Relaxed structures: SnGe3

The amount of P in SnGe3 was varied, by putting it in place of one Ge atom (site 3 of 6) in cells of 32 and 16 atoms. In each cell the atoms and the lattice relaxed.

SnGe3 (Pmn21), relaxed in r2SCAN (our DFT code):
{"group": "Pmn2_1", "cell": {"a": 4.166, "b": 13.688, "c": 7.223}, "sites": [["Ge", "2a", 0, 0.094, 0.6549], ["Ge", "2a", 0, 0.3445, 0.0129], ["Ge", "2a", 0, 0.3958, 0.336], ["Ge", "2a", 0, 0.6654, 0.9904], ["Ge", "2a", 0, 0.8479, 0.9961], ["Ge", "2a", 0, 0.9132, 0.6763], ["Sn", "2a", 0, 0.1545, 0.0003], ["Sn", "2a", 0, 0.5908, 0.3331]]}

SnGe3 (Pmn21), relaxed in PBEsol (our DFT code):
{"group": "Pmn2_1", "cell": {"a": 4.174, "b": 13.627, "c": 7.216}, "sites": [["Ge", "2a", 0, 0.0946, 0.6544], ["Ge", "2a", 0, 0.3446, 0.0127], ["Ge", "2a", 0, 0.3957, 0.3367], ["Ge", "2a", 0, 0.6653, 0.99], ["Ge", "2a", 0, 0.8483, 0.9966], ["Ge", "2a", 0, 0.9131, 0.6764], ["Sn", "2a", 0, 0.1541, 0.0004], ["Sn", "2a", 0, 0.5913, 0.3328]]}

SnGe3 (Pmn21), relaxed in LDA (VASP):
{"group": "Pmn2_1", "cell": {"a": 4.155, "b": 13.569, "c": 7.184}, "sites": [["Ge", "2a", 0, 0.0946, 0.6544], ["Ge", "2a", 0, 0.3446, 0.0125], ["Ge", "2a", 0, 0.3958, 0.3369], ["Ge", "2a", 0, 0.6652, 0.9903], ["Ge", "2a", 0, 0.8481, 0.9966], ["Ge", "2a", 0, 0.913, 0.6762], ["Sn", "2a", 0, 0.1541, 0.0003], ["Sn", "2a", 0, 0.5912, 0.3328]]}

SnGe3 (Pmn21), relaxed in r2SCAN+rVV10 (our DFT code):
{"group": "Pmn2_1", "cell": {"a": 4.148, "b": 13.637, "c": 7.194}, "sites": [["Ge", "2a", 0, 0.0941, 0.6547], ["Ge", "2a", 0, 0.3446, 0.013], ["Ge", "2a", 0, 0.3958, 0.3363], ["Ge", "2a", 0, 0.6655, 0.9905], ["Ge", "2a", 0, 0.8479, 0.996], ["Ge", "2a", 0, 0.9133, 0.6763], ["Sn", "2a", 0, 0.1546, 0.0002], ["Sn", "2a", 0, 0.5907, 0.3329]]}

P substituting for Ge (site 3 of 6) in SnGe3 (Pmn21), 4.17% P, relaxed in r2SCAN (our DFT code):
32
Lattice="-8.4132 0 0 4.2066 0.004 7.205 0 13.5881 0.0075" pbc="T T T"
Sn -4.207 2.084 0.013
Ge -4.207 4.69 0.089
Ge 0 4.682 0.072
Ge -6.306 12.278 1.118
Ge -2.107 12.278 1.118
Ge -6.32 1.175 1.255
Ge -2.093 1.175 1.255
Ge -4.207 5.375 2.425
Ge 0 5.37 2.404
Sn -4.207 8.037 2.419
Sn 0 8.05 2.411
Ge -6.308 4.556 3.523
Ge -2.105 4.556 3.523
Ge -6.313 2.051 3.571
Ge -2.1 2.051 3.571
Sn -2.095 11.511 3.624
Sn 2.095 11.511 3.624
Ge -2.117 8.921 3.71
Ge 2.117 8.921 3.71
Ge -4.207 1.284 4.711
Ge 0 1.305 4.712
Ge -4.207 12.388 4.87
Ge 0 12.422 4.88
Sn -2.104 5.56 6.008
Sn 2.104 5.56 6.008
Ge -2.09 8.237 6.074
Ge 2.09 8.237 6.074
P -4.207 9.034 7.102
Sn 4.207 2.091 7.205
Ge 0 9.061 7.159
Ge -4.207 11.486 7.185
Ge 0 11.538 7.186

P substituting for Ge (site 3 of 6) in SnGe3 (Pmn21), 4.17% P, relaxed in PBEsol (our DFT code):
32
Lattice="-8.3852 0 0 4.1926 0.007 7.2039 0 13.5724 0.0131" pbc="T T T"
Sn -4.193 2.084 0.011
Ge -4.193 4.686 0.093
Ge 0 4.673 0.086
Ge -6.285 12.257 1.116
Ge -2.1 12.257 1.116
Ge -6.3 1.168 1.258
Ge -2.085 1.168 1.258
Ge -4.193 5.369 2.429
Ge 0 5.363 2.417
Sn -4.193 8.026 2.417
Sn 0 8.041 2.414
Ge -6.284 4.553 3.528
Ge -2.101 4.553 3.528
Ge -6.291 2.055 3.568
Ge -2.094 2.055 3.568
Sn -2.088 11.501 3.623
Sn 2.088 11.501 3.623
Ge -2.115 8.915 3.716
Ge 2.115 8.915 3.716
Ge -4.193 1.296 4.712
Ge 0 1.318 4.71
Ge -4.193 12.383 4.875
Ge 0 12.421 4.881
Sn -2.102 5.552 6.006
Sn 2.102 5.552 6.006
Ge -2.094 8.224 6.077
Ge 2.094 8.224 6.077
P -4.193 9.026 7.115
Sn -4.193 2.094 7.204
Ge 0 9.053 7.164
Ge -4.193 11.469 7.184
Ge 0 11.525 7.18

P substituting for Ge (site 3 of 6) in SnGe3 (Pmn21), 4.17% P, relaxed in LDA (VASP):
32
Lattice="-8.3699 0 0 4.1849 0.0054 7.1589 0 13.4956 0.0101" pbc="T T T"
Sn -4.185 2.07 0.015
Sn 0 2.076 0.001
Ge -4.185 4.66 0.089
Ge 0 4.652 0.075
Ge -6.276 12.186 1.105
Ge -2.094 12.186 1.105
Ge -6.29 1.163 1.246
Ge -2.08 1.163 1.246
Ge -4.185 5.341 2.418
Ge 0 5.334 2.402
Sn -4.185 7.983 2.406
Sn 0 7.995 2.395
Ge -6.279 2.043 3.549
Ge -2.091 2.043 3.549
Ge -6.274 4.531 3.503
Ge -2.096 4.531 3.503
Sn -2.083 11.435 3.601
Sn 2.083 11.435 3.601
Ge -2.106 8.86 3.688
Ge 2.106 8.86 3.688
Ge -4.185 1.287 4.679
Ge 0 1.313 4.678
Ge -4.185 12.308 4.837
Ge 0 12.349 4.847
Sn -2.095 5.52 5.969
Sn 2.095 5.52 5.969
Ge -2.084 8.176 6.042
Ge 2.084 8.176 6.042
P -4.185 8.964 7.059
Ge 0 8.997 7.117
Ge -4.185 11.4 7.138
Ge 0 11.459 7.14

P substituting for Ge (site 3 of 6) in SnGe3 (Pmn21), 8.33% P, relaxed in r2SCAN (our DFT code) (doubtful: the k-mesh, or the interpolation on it, may be too coarse):
16
Lattice="-4.2495 0 0 0 -0.0047 -7.1454 0 -13.5413 -0.0088" pbc="T T T"
Ge 0 -8.869 -7.07
Ge -2.125 -1.344 -6.076
Ge -2.125 -12.393 -5.937
Ge 0 -8.203 -4.737
Sn 0 -5.534 -4.744
Ge -2.125 -8.993 -3.656
Ge -2.125 -11.504 -3.62
Sn -2.125 -2.064 -3.567
Ge -2.125 -4.641 -3.476
Ge 0 -12.252 -2.499
Ge 0 -1.191 -2.339
Sn -2.125 -7.99 -1.171
Ge -2.125 -5.294 -1.079
P 0 -4.525 -0.079
Sn 0 -11.465 -0.007
Ge 0 -2.101 -0.031

P substituting for Ge (site 3 of 6) in SnGe3 (Pmn21), 8.33% P, relaxed in PBEsol (our DFT code) (doubtful: the k-mesh, or the interpolation on it, may be too coarse):
16
Lattice="-4.2449 0 0 0 -0.0054 -7.124 0 -13.5033 -0.0102" pbc="T T T"
Ge 0 -8.843 -7.048
Ge -2.122 -1.351 -6.063
Ge -2.122 -12.365 -5.927
Ge 0 -8.178 -4.716
Sn 0 -5.515 -4.732
Ge -2.122 -11.473 -3.612
Ge -2.122 -8.967 -3.649
Sn -2.122 -2.051 -3.554
Ge -2.122 -4.626 -3.465
Ge 0 -12.208 -2.498
Ge 0 -1.183 -2.331
Sn -2.122 -7.97 -1.169
Ge -2.122 -5.283 -1.069
P 0 -4.518 -0.078
Sn 0 -11.432 -0.009
Ge 0 -2.101 -0.03

P substituting for Ge (site 3 of 6) in SnGe3 (Pmn21), 8.33% P, relaxed in LDA (VASP) (doubtful: the k-mesh, or the interpolation on it, may be too coarse):
16
Lattice="-4.2278 0 0 0 -0.0052 -7.09 0 -13.4471 -0.0097" pbc="T T T"
Sn 0 -11.389 -7.097
Ge 0 -8.806 -7.012
Ge -2.114 -1.345 -6.037
Ge -2.114 -12.312 -5.899
Ge 0 -8.14 -4.688
Sn 0 -5.493 -4.707
Ge -2.114 -11.424 -3.593
Ge -2.114 -8.928 -3.628
Ge -2.114 -4.605 -3.451
Sn -2.114 -2.042 -3.539
Ge 0 -12.156 -2.486
Ge 0 -1.178 -2.323
Sn -2.114 -7.94 -1.161
Ge -2.114 -5.269 -1.067
P 0 -4.501 -0.078
Ge 0 -2.09 -0.031

P substituting for Ge (site 3 of 6) in SnGe3 (Pmn21), 8.33% P, relaxed in r2SCAN+rVV10 (our DFT code) (doubtful: the k-mesh, or the interpolation on it, may be too coarse):
16
Lattice="-4.2357 0 0 0 -0.006 -7.1087 0 -13.4836 -0.0113" pbc="T T T"
Ge 0 -8.831 -7.035
Ge -2.118 -1.342 -6.05
Ge -2.118 -12.345 -5.913
Ge 0 -8.17 -4.71
Sn 0 -5.512 -4.717
Ge -2.118 -11.456 -3.605
Ge -2.118 -8.957 -3.639
Ge -2.118 -4.623 -3.456
Sn -2.118 -2.054 -3.55
Ge 0 -12.197 -2.493
Ge 0 -1.183 -2.329
Sn -2.118 -7.955 -1.166
Ge -2.118 -5.273 -1.068
P 0 -4.507 -0.078
Sn 0 -11.415 -0.011
Ge 0 -2.092 -0.032
